Relaxed structures: BaZn2Bi2

In BaZn2Bi2, one Zn atom in 12 was replaced by Li, Cd or In. All runs used one cell of 30 atoms, in which the atoms and the lattice relaxed.

BaZn2Bi2 (P-3m1), relaxed in PBEsol:
{"group": "P-3m1", "cell": {"a": 4.675, "c": 7.958}, "sites": [["Ba", "1a", 0, 0, 0], ["Bi", "2d", "1/3", "2/3", 0.7219], ["Zn", "2d", "1/3", "2/3", 0.3645]]}

BaZn2Bi2 (P-3m1), relaxed in HSE06:
{"group": "P-3m1", "cell": {"a": 4.72, "c": 8.127}, "sites": [["Ba", "1a", 0, 0, 0], ["Bi", "2d", "1/3", "2/3", 0.722], ["Zn", "2d", "1/3", "2/3", 0.369]]}

Li substituting for Zn in BaZn2Bi2 (P-3m1), 1 in 12, relaxed in r2SCAN:
{"group": "P31m", "cell": {"a": 8.145, "c": 16.287}, "sites": [["Ba", "3c", 0, 0.6618, 0.499], ["Ba", "3c", 0, 0.667, 0.002], ["Bi", "1a", 0, 0, 0.3691], ["Bi", "1a", 0, 0, 0.8604], ["Bi", "2b", "1/3", "2/3", 0.3562], ["Bi", "2b", "1/3", "2/3", 0.8603], ["Bi", "3c", 0, 0.3322, 0.6405], ["Bi", "3c", 0, 0.3347, 0.1401], ["Li", "1a", 0, 0, 0.197], ["Zn", "1a", 0, 0, 0.6853], ["Zn", "2b", "1/3", "2/3", 0.1779], ["Zn", "2b", "1/3", "2/3", 0.6849], ["Zn", "3c", 0, 0.3257, 0.3121], ["Zn", "3c", 0, 0.3333, 0.816]]}

Li substituting for Zn in BaZn2Bi2 (P-3m1), 1 in 12, relaxed in PBEsol:
{"group": "P31m", "cell": {"a": 8.072, "c": 16.011}, "sites": [["Ba", "3c", 0, 0.6603, 0.4989], ["Ba", "3c", 0, 0.6661, 0.0019], ["Bi", "1a", 0, 0, 0.3718], ["Bi", "1a", 0, 0, 0.8624], ["Bi", "2b", "1/3", "2/3", 0.3562], ["Bi", "2b", "1/3", "2/3", 0.8613], ["Bi", "3c", 0, 0.3314, 0.6391], ["Bi", "3c", 0, 0.3329, 0.1393], ["Li", "1a", 0, 0, 0.1976], ["Zn", "1a", 0, 0, 0.6854], ["Zn", "2b", "1/3", "2/3", 0.1762], ["Zn", "2b", "1/3", "2/3", 0.6838], ["Zn", "3c", 0, 0.325, 0.3135], ["Zn", "3c", 0, 0.333, 0.8166]]}

Li substituting for Zn in BaZn2Bi2 (P-3m1), 1 in 12, relaxed in HSE06:
{"group": "P31m", "cell": {"a": 8.161, "c": 16.317}, "sites": [["Ba", "3c", 0, 0.663, 0.499], ["Ba", "3c", 0, 0.6672, 0.0022], ["Bi", "1a", 0, 0, 0.3685], ["Bi", "1a", 0, 0, 0.8615], ["Bi", "2b", "1/3", "2/3", 0.3576], ["Bi", "2b", "1/3", "2/3", 0.8615], ["Bi", "3c", 0, 0.3325, 0.6395], ["Bi", "3c", 0, 0.3342, 0.1392], ["Li", "1a", 0, 0, 0.196], ["Zn", "1a", 0, 0, 0.6862], ["Zn", "2b", "1/3", "2/3", 0.1793], ["Zn", "2b", "1/3", "2/3", 0.686], ["Zn", "3c", 0, 0.3263, 0.3113], ["Zn", "3c", 0, 0.3334, 0.815]]}

Cd substituting for Zn in BaZn2Bi2 (P-3m1), 1 in 12, relaxed in r2SCAN:
{"group": "P31m", "cell": {"a": 8.193, "c": 16.244}, "sites": [["Ba", "3c", 0, 0.6642, 0.501], ["Ba", "3c", 0, 0.6706, 0.9987], ["Bi", "1a", 0, 0, 0.3666], ["Bi", "1a", 0, 0, 0.8581], ["Bi", "2b", "1/3", "2/3", 0.36], ["Bi", "2b", "1/3", "2/3", 0.8599], ["Bi", "3c", 0, 0.333, 0.6405], ["Bi", "3c", 0, 0.3463, 0.1383], ["Cd", "1a", 0, 0, 0.1831], ["Zn", "1a", 0, 0, 0.6823], ["Zn", "2b", "1/3", "2/3", 0.1847], ["Zn", "2b", "1/3", "2/3", 0.6839], ["Zn", "3c", 0, 0.3316, 0.3162], ["Zn", "3c", 0, 0.3342, 0.8164]]}

Cd substituting for Zn in BaZn2Bi2 (P-3m1), 1 in 12, relaxed in PBEsol:
{"group": "P31m", "cell": {"a": 8.126, "c": 15.949}, "sites": [["Ba", "3c", 0, 0.6639, 0.501], ["Ba", "3c", 0, 0.6712, 0.9987], ["Bi", "1a", 0, 0, 0.3681], ["Bi", "1a", 0, 0, 0.8585], ["Bi", "2b", "1/3", "2/3", 0.3609], ["Bi", "2b", "1/3", "2/3", 0.8612], ["Bi", "3c", 0, 0.333, 0.6395], ["Bi", "3c", 0, 0.346, 0.1371], ["Cd", "1a", 0, 0, 0.1825], ["Zn", "1a", 0, 0, 0.6806], ["Zn", "2b", "1/3", "2/3", 0.1837], ["Zn", "2b", "1/3", "2/3", 0.6828], ["Zn", "3c", 0, 0.3311, 0.3171], ["Zn", "3c", 0, 0.3344, 0.8177]]}

Cd substituting for Zn in BaZn2Bi2 (P-3m1), 1 in 12, relaxed in HSE06:
{"group": "P31m", "cell": {"a": 8.209, "c": 16.276}, "sites": [["Ba", "3c", 0, 0.6644, 0.5009], ["Ba", "3c", 0, 0.6704, 0.9988], ["Bi", "1a", 0, 0, 0.3671], ["Bi", "1a", 0, 0, 0.8593], ["Bi", "2b", "1/3", "2/3", 0.361], ["Bi", "2b", "1/3", "2/3", 0.861], ["Bi", "3c", 0, 0.3331, 0.6393], ["Bi", "3c", 0, 0.3454, 0.1373], ["Cd", "1a", 0, 0, 0.1838], ["Zn", "1a", 0, 0, 0.6832], ["Zn", "2b", "1/3", "2/3", 0.1854], ["Zn", "2b", "1/3", "2/3", 0.6848], ["Zn", "3c", 0, 0.3319, 0.3155], ["Zn", "3c", 0, 0.3342, 0.8155]]}

In substituting for Zn in BaZn2Bi2 (P-3m1), 1 in 12, relaxed in r2SCAN:
{"group": "P31m", "cell": {"a": 8.259, "c": 16.124}, "sites": [["Ba", "3c", 0, 0.665, 0.5018], ["Ba", "3c", 0, 0.6698, 0.9958], ["Bi", "1a", 0, 0, 0.3637], ["Bi", "1a", 0, 0, 0.8575], ["Bi", "2b", "1/3", "2/3", 0.3621], ["Bi", "2b", "1/3", "2/3", 0.8588], ["Bi", "3c", 0, 0.3331, 0.6401], ["Bi", "3c", 0, 0.3488, 0.1383], ["In", "1a", 0, 0, 0.1811], ["Zn", "1a", 0, 0, 0.6802], ["Zn", "2b", "1/3", "2/3", 0.1877], ["Zn", "2b", "1/3", "2/3", 0.6817], ["Zn", "3c", 0, 0.3341, 0.8167], ["Zn", "3c", 0, 0.3372, 0.3196]]}

In substituting for Zn in BaZn2Bi2 (P-3m1), 1 in 12, relaxed in PBEsol:
{"group": "P31m", "cell": {"a": 8.198, "c": 15.791}, "sites": [["Ba", "3c", 0, 0.6654, 0.5016], ["Ba", "3c", 0, 0.671, 0.9961], ["Bi", "1a", 0, 0, 0.3644], ["Bi", "1a", 0, 0, 0.8573], ["Bi", "2b", "1/3", "2/3", 0.3632], ["Bi", "2b", "1/3", "2/3", 0.8598], ["Bi", "3c", 0, 0.3334, 0.6395], ["Bi", "3c", 0, 0.3505, 0.1376], ["In", "1a", 0, 0, 0.1785], ["Zn", "1a", 0, 0, 0.6775], ["Zn", "2b", "1/3", "2/3", 0.1866], ["Zn", "2b", "1/3", "2/3", 0.68], ["Zn", "3c", 0, 0.3346, 0.819], ["Zn", "3c", 0, 0.3366, 0.3207]]}

In substituting for Zn in BaZn2Bi2 (P-3m1), 1 in 12, relaxed in HSE06:
{"group": "P31m", "cell": {"a": 8.277, "c": 16.153}, "sites": [["Ba", "3c", 0, 0.6651, 0.5015], ["Ba", "3c", 0, 0.6693, 0.9962], ["Bi", "1a", 0, 0, 0.3641], ["Bi", "1a", 0, 0, 0.8591], ["Bi", "2b", "1/3", "2/3", 0.363], ["Bi", "2b", "1/3", "2/3", 0.8601], ["Bi", "3c", 0, 0.3331, 0.6389], ["Bi", "3c", 0, 0.347, 0.1375], ["In", "1a", 0, 0, 0.1818], ["Zn", "1a", 0, 0, 0.6814], ["Zn", "2b", "1/3", "2/3", 0.1881], ["Zn", "2b", "1/3", "2/3", 0.6827], ["Zn", "3c", 0, 0.334, 0.8158], ["Zn", "3c", 0, 0.3375, 0.3187]]}
